Relaxed structures: Sr2HfTiO6

In Sr2HfTiO6, one Ti atom in 4 was replaced by V, Zr or Sn. All runs used one cell of 40 atoms, in which the atoms and the lattice relaxed.

Sr2HfTiO6 (C2/m), relaxed in HSE06:
{"group": "C2/m", "cell": {"a": 9.76, "b": 5.647, "c": 5.668, "beta": 125.38}, "sites": [["Hf", "2a", 0, 0, 0], ["O", "4i", 0.2428, 0.5, 0.7981], ["O", "8j", 0.0291, 0.2565, 0.2864], ["Sr", "4i", 0.2495, 0, 0.7456], ["Ti", "2d", 0, 0.5, 0.5]]}

Sr2HfTiO6 (C2/m), relaxed in r2SCAN+rVV10:
{"group": "C2/m", "cell": {"a": 9.748, "b": 5.636, "c": 5.668, "beta": 125.43}, "sites": [["Hf", "2a", 0, 0, 0], ["O", "4i", 0.2432, 0.5, 0.8002], ["O", "8j", 0.03, 0.256, 0.2869], ["Sr", "4i", 0.2494, 0, 0.7457], ["Ti", "2d", 0, 0.5, 0.5]]}

V substituting for Ti in Sr2HfTiO6 (C2/m), 1 in 4, spin-polarized, relaxed in HSE06:
{"group": "C2/m", "cell": {"a": 11.337, "b": 11.297, "c": 9.735, "beta": 125.54}, "sites": [["Hf", "4f", 0.25, 0.25, 0.5], ["Hf", "4i", 0.2497, 0, 0.0008], ["O", "4i", 0.1417, 0, 0.735], ["O", "4i", 0.1506, 0.5, 0.7441], ["O", "8j", 0.1058, 0.1283, 0.9685], ["O", "8j", 0.1061, 0.3786, 0.4703], ["O", "8j", 0.1087, 0.122, 0.4736], ["O", "8j", 0.1088, 0.3723, 0.9742], ["O", "8j", 0.1485, 0.2495, 0.2423], ["Sr", "4i", 0.1228, 0, 0.2528], ["Sr", "4i", 0.1247, 0.5, 0.2507], ["Sr", "8j", 0.1219, 0.249, 0.7472], ["Ti", "2d", 0, 0.5, 0.5], ["Ti", "4g", 0, 0.2496, 0], ["V", "2c", 0, 0, 0.5]]}

V substituting for Ti in Sr2HfTiO6 (C2/m), 1 in 4, spin-polarized, relaxed in PBEsol:
{"group": "C2/m", "cell": {"a": 11.313, "b": 11.254, "c": 9.701, "beta": 125.53}, "sites": [["Hf", "4f", 0.25, 0.25, 0.5], ["Hf", "4i", 0.2497, 0, 0.0009], ["O", "4i", 0.1447, 0, 0.7361], ["O", "4i", 0.1539, 0.5, 0.7444], ["O", "8j", 0.1041, 0.1281, 0.9649], ["O", "8j", 0.1044, 0.3783, 0.4664], ["O", "8j", 0.107, 0.3725, 0.9706], ["O", "8j", 0.1072, 0.1219, 0.4713], ["O", "8j", 0.1517, 0.2491, 0.2427], ["Sr", "4i", 0.1222, 0, 0.2528], ["Sr", "4i", 0.1241, 0.5, 0.2504], ["Sr", "8j", 0.1212, 0.2491, 0.747], ["Ti", "2d", 0, 0.5, 0.5], ["Ti", "4g", 0, 0.2496, 0], ["V", "2c", 0, 0, 0.5]]}

V substituting for Ti in Sr2HfTiO6 (C2/m), 1 in 4, spin-polarized, relaxed in r2SCAN:
{"group": "C2/m", "cell": {"a": 11.36, "b": 11.31, "c": 9.75, "beta": 125.56}, "sites": [["Hf", "4f", 0.25, 0.25, 0.5], ["Hf", "4i", 0.2497, 0, 0.0009], ["O", "4i", 0.1422, 0, 0.7357], ["O", "4i", 0.1511, 0.5, 0.7446], ["O", "8j", 0.1059, 0.1281, 0.9682], ["O", "8j", 0.1062, 0.3783, 0.47], ["O", "8j", 0.1089, 0.1222, 0.4736], ["O", "8j", 0.1089, 0.3725, 0.974], ["O", "8j", 0.149, 0.2494, 0.2428], ["Sr", "4i", 0.1229, 0, 0.2528], ["Sr", "4i", 0.1248, 0.5, 0.2507], ["Sr", "8j", 0.1219, 0.249, 0.7472], ["Ti", "2d", 0, 0.5, 0.5], ["Ti", "4g", 0, 0.2496, 0], ["V", "2c", 0, 0, 0.5]]}

V substituting for Ti in Sr2HfTiO6 (C2/m), 1 in 4, spin-polarized, relaxed in r2SCAN+rVV10:
{"group": "C2/m", "cell": {"a": 11.334, "b": 11.275, "c": 9.722, "beta": 125.58}, "sites": [["Hf", "4f", 0.25, 0.25, 0.5], ["Hf", "4i", 0.2497, 0, 0.0008], ["O", "4i", 0.1428, 0, 0.7359], ["O", "4i", 0.1517, 0.5, 0.7445], ["O", "8j", 0.1055, 0.1281, 0.9676], ["O", "8j", 0.1058, 0.3783, 0.4692], ["O", "8j", 0.1084, 0.3725, 0.9732], ["O", "8j", 0.1085, 0.1222, 0.473], ["O", "8j", 0.1496, 0.2494, 0.2428], ["Sr", "4i", 0.123, 0, 0.2528], ["Sr", "4i", 0.1248, 0.5, 0.2506], ["Sr", "8j", 0.1219, 0.2491, 0.7472], ["Ti", "2d", 0, 0.5, 0.5], ["Ti", "4g", 0, 0.2496, 0], ["V", "2c", 0, 0, 0.5]]}

Zr substituting for Ti in Sr2HfTiO6 (C2/m), 1 in 4, relaxed in HSE06:
{"group": "C2/m", "cell": {"a": 11.415, "b": 11.378, "c": 9.823, "beta": 125.43}, "sites": [["Hf", "4f", 0.25, 0.25, 0.5], ["Hf", "4i", 0.2499, 0.5, 0.0006], ["O", "4i", 0.1461, 0.5, 0.7423], ["O", "4i", 0.1655, 0, 0.7523], ["O", "8j", 0.1026, 0.126, 0.4551], ["O", "8j", 0.1043, 0.3711, 0.9656], ["O", "8j", 0.1075, 0.1278, 0.9722], ["O", "8j", 0.1081, 0.3787, 0.4735], ["O", "8j", 0.1515, 0.2543, 0.2419], ["Sr", "4i", 0.1154, 0.5, 0.2475], ["Sr", "4i", 0.1255, 0, 0.2451], ["Sr", "8j", 0.1238, 0.2543, 0.753], ["Ti", "2d", 0, 0.5, 0.5], ["Ti", "4g", 0, 0.2519, 0], ["Zr", "2c", 0, 0, 0.5]]}

Zr substituting for Ti in Sr2HfTiO6 (C2/m), 1 in 4, relaxed in PBEsol:
{"group": "C2/m", "cell": {"a": 11.394, "b": 11.339, "c": 9.79, "beta": 125.47}, "sites": [["Hf", "4f", 0.25, 0.25, 0.5], ["Hf", "4i", 0.2498, 0, 0.9989], ["O", "4i", 0.1486, 0.5, 0.7428], ["O", "4i", 0.1686, 0, 0.7521], ["O", "8j", 0.1006, 0.1261, 0.4508], ["O", "8j", 0.1035, 0.3713, 0.9631], ["O", "8j", 0.106, 0.1275, 0.9693], ["O", "8j", 0.107, 0.3784, 0.4709], ["O", "8j", 0.1542, 0.2548, 0.2423], ["Sr", "4i", 0.1145, 0.5, 0.2476], ["Sr", "4i", 0.1249, 0, 0.2448], ["Sr", "8j", 0.1234, 0.2544, 0.7531], ["Ti", "2d", 0, 0.5, 0.5], ["Ti", "4g", 0, 0.2519, 0], ["Zr", "2c", 0, 0, 0.5]]}

Zr substituting for Ti in Sr2HfTiO6 (C2/m), 1 in 4, relaxed in r2SCAN:
{"group": "C2/m", "cell": {"a": 11.44, "b": 11.389, "c": 9.838, "beta": 125.47}, "sites": [["Hf", "4f", 0.25, 0.25, 0.5], ["Hf", "4i", 0.25, 0, 0.9993], ["O", "4i", 0.1464, 0.5, 0.7428], ["O", "4i", 0.166, 0, 0.7526], ["O", "8j", 0.1026, 0.1262, 0.4546], ["O", "8j", 0.1047, 0.3714, 0.9656], ["O", "8j", 0.1075, 0.1275, 0.9719], ["O", "8j", 0.1084, 0.3784, 0.4735], ["O", "8j", 0.1519, 0.2545, 0.2424], ["Sr", "4i", 0.1154, 0.5, 0.2477], ["Sr", "4i", 0.1256, 0, 0.2451], ["Sr", "8j", 0.1239, 0.2542, 0.753], ["Ti", "2d", 0, 0.5, 0.5], ["Ti", "4g", 0, 0.2519, 0], ["Zr", "2c", 0, 0, 0.5]]}

Zr substituting for Ti in Sr2HfTiO6 (C2/m), 1 in 4, relaxed in r2SCAN+rVV10:
{"group": "C2/m", "cell": {"a": 11.415, "b": 11.354, "c": 9.81, "beta": 125.49}, "sites": [["Hf", "4f", 0.25, 0.25, 0.5], ["Hf", "4i", 0.2499, 0, 0.9992], ["O", "4i", 0.1468, 0.5, 0.7429], ["O", "4i", 0.1668, 0, 0.7524], ["O", "8j", 0.102, 0.1262, 0.4535], ["O", "8j", 0.1045, 0.3713, 0.9652], ["O", "8j", 0.1071, 0.1275, 0.9712], ["O", "8j", 0.1082, 0.3784, 0.4731], ["O", "8j", 0.1524, 0.2548, 0.2424], ["Sr", "4i", 0.1153, 0.5, 0.2477], ["Sr", "4i", 0.1256, 0, 0.245], ["Sr", "8j", 0.124, 0.2542, 0.753], ["Ti", "2d", 0, 0.5, 0.5], ["Ti", "4g", 0, 0.2519, 0], ["Zr", "2c", 0, 0, 0.5]]}

Sn substituting for Ti in Sr2HfTiO6 (C2/m), 1 in 4, relaxed in HSE06:
{"group": "C2/m", "cell": {"a": 11.39, "b": 11.348, "c": 9.804, "beta": 125.41}, "sites": [["Hf", "4f", 0.25, 0.25, 0.5], ["Hf", "4i", 0.2499, 0.5, 0.0007], ["O", "4i", 0.147, 0.5, 0.7428], ["O", "4i", 0.1609, 0, 0.7498], ["O", "8j", 0.1043, 0.1251, 0.46], ["O", "8j", 0.1051, 0.3713, 0.9672], ["O", "8j", 0.1076, 0.3786, 0.4728], ["O", "8j", 0.1076, 0.1279, 0.9726], ["O", "8j", 0.1503, 0.2526, 0.2422], ["Sn", "2c", 0, 0, 0.5], ["Sr", "4i", 0.1173, 0.5, 0.2483], ["Sr", "4i", 0.1247, 0, 0.2456], ["Sr", "8j", 0.1237, 0.2532, 0.752], ["Ti", "2d", 0, 0.5, 0.5], ["Ti", "4g", 0, 0.2511, 0]]}

Sn substituting for Ti in Sr2HfTiO6 (C2/m), 1 in 4, relaxed in PBEsol:
{"group": "C2/m", "cell": {"a": 11.374, "b": 11.314, "c": 9.775, "beta": 125.44}, "sites": [["Hf", "4f", 0.25, 0.25, 0.5], ["Hf", "4i", 0.2499, 0, 0.9989], ["O", "4i", 0.1494, 0.5, 0.7433], ["O", "4i", 0.1647, 0, 0.7502], ["O", "8j", 0.1022, 0.1254, 0.4552], ["O", "8j", 0.1039, 0.3715, 0.9643], ["O", "8j", 0.1064, 0.3783, 0.47], ["O", "8j", 0.1064, 0.1277, 0.9701], ["O", "8j", 0.153, 0.253, 0.2426], ["Sn", "2c", 0, 0, 0.5], ["Sr", "4i", 0.116, 0.5, 0.2484], ["Sr", "4i", 0.1241, 0, 0.2447], ["Sr", "8j", 0.1234, 0.2536, 0.7523], ["Ti", "2d", 0, 0.5, 0.5], ["Ti", "4g", 0, 0.2512, 0]]}

Sn substituting for Ti in Sr2HfTiO6 (C2/m), 1 in 4, relaxed in r2SCAN:
{"group": "C2/m", "cell": {"a": 11.412, "b": 11.358, "c": 9.818, "beta": 125.43}, "sites": [["Hf", "4f", 0.25, 0.25, 0.5], ["Hf", "4i", 0.25, 0.5, 0.0008], ["O", "4i", 0.1473, 0.5, 0.7433], ["O", "4i", 0.1609, 0, 0.7499], ["O", "8j", 0.1045, 0.1251, 0.4602], ["O", "8j", 0.1054, 0.3716, 0.9673], ["O", "8j", 0.1078, 0.1277, 0.9725], ["O", "8j", 0.1078, 0.3783, 0.4726], ["O", "8j", 0.1506, 0.2526, 0.2427], ["Sn", "2c", 0, 0, 0.5], ["Sr", "4i", 0.1174, 0.5, 0.2485], ["Sr", "4i", 0.1248, 0, 0.2456], ["Sr", "8j", 0.1238, 0.2532, 0.752], ["Ti", "2d", 0, 0.5, 0.5], ["Ti", "4g", 0, 0.2511, 0]]}

Sn substituting for Ti in Sr2HfTiO6 (C2/m), 1 in 4, relaxed in r2SCAN+rVV10:
{"group": "C2/m", "cell": {"a": 11.388, "b": 11.324, "c": 9.79, "beta": 125.46}, "sites": [["Hf", "4f", 0.25, 0.25, 0.5], ["Hf", "4i", 0.25, 0.5, 0.0008], ["O", "4i", 0.1478, 0.5, 0.7433], ["O", "4i", 0.1615, 0, 0.7497], ["O", "8j", 0.104, 0.1251, 0.4593], ["O", "8j", 0.1052, 0.3716, 0.9668], ["O", "8j", 0.1074, 0.1277, 0.9718], ["O", "8j", 0.1075, 0.3783, 0.4721], ["O", "8j", 0.1511, 0.2527, 0.2427], ["Sn", "2c", 0, 0, 0.5], ["Sr", "4i", 0.1174, 0.5, 0.2485], ["Sr", "4i", 0.1247, 0, 0.2455], ["Sr", "8j", 0.1239, 0.2531, 0.752], ["Ti", "2d", 0, 0.5, 0.5], ["Ti", "4g", 0, 0.2511, 0]]}
